Computed properties of Hf4ZrNi5 (P4/mmm)

Hf4ZrNi5 was modelled from Hf4ZrCo5 (P4/mmm) by replacing Co by Ni.

Structure relaxed by r2SCAN in the program VASP. Relaxed separately: the machine-learned potential PET-OMat-S.

Computing times, on virtual CPUs of a shared Intel Xeon server
Method | k-points | One run
r2SCAN (VASP) | 10×10×2 | not given
PET-OMat-S | n/a | under 1 s on 1 CPU
PBEsol+DMFT (w2dynamics) | 12×12×2 | 8.4 min on 16 CPUs
One run is the wall time to compute the 10-atom cell from scratch, at fixed geometry with those k-points, plus any analysis of its bands, orbitals and charges, which differs between methods. DMFT's k-points and times are for primitive cells, which can have fewer atoms, and one run covers its bands and all the iterations of its loop.

A machine-learned potential finds that this structure, once disturbed, distorts and gains at least 102 meV per atom. In a related crystal, the density of states at E_F still moved on a denser k-mesh. The properties listed below are for a state with no moment on Ni. The density of states is a broadened average over interpolated bands, and can be 20% or more from the value at the Fermi level itself.

Formation energy (eV/atom): r2SCAN gives −0.400, PET-OMat-S gives −0.415
Volume per atom (Å³): r2SCAN gives 15.81, PET-OMat-S gives 16.10
Bulk modulus (GPa): PET-OMat-S gives 141
Density of states at E_F (states/eV per atom): r2SCAN gives 0.85

It has no band gap in r2SCAN, and the states at the Fermi level are mainly Ni d and Hf d. Dynamical mean-field theory (PBEsol+DMFT in w2dynamics; U = 8.5 eV and J = 0.93 eV on Ni d) describes the paramagnet at 600 K. Such results depend on U and J. The paramagnet is a Fermi liquid. It has a mass enhancement of 1.2 and no large unscreened d moment.

At 0 K, PET-OMat-S finds it unstable, with imaginary vibration in a supercell of 40 atoms (down to 70i cm⁻¹).

The crystal is tetragonal (P4/mmm). Its primitive cell in JSON:
{"lattice_angstrom": [[3.143, 0.0, 0.0], [0.0, 3.143, 0.0], [0.0, 0.0, 16.0025]], "species": ["Ni", "Ni", "Ni", "Ni", "Ni", "Zr", "Hf", "Hf", "Hf", "Hf"], "fractional": [[0.5, 0.5, 0.5], [0.5, 0.5, 0.1121], [0.5, 0.5, 0.8879], [0.5, 0.5, 0.2997], [0.5, 0.5, 0.7003], [0.0, 0.0, 0.0], [0.0, 0.0, 0.202], [0.0, 0.0, 0.798], [0.0, 0.0, 0.4007], [0.0, 0.0, 0.5993]]}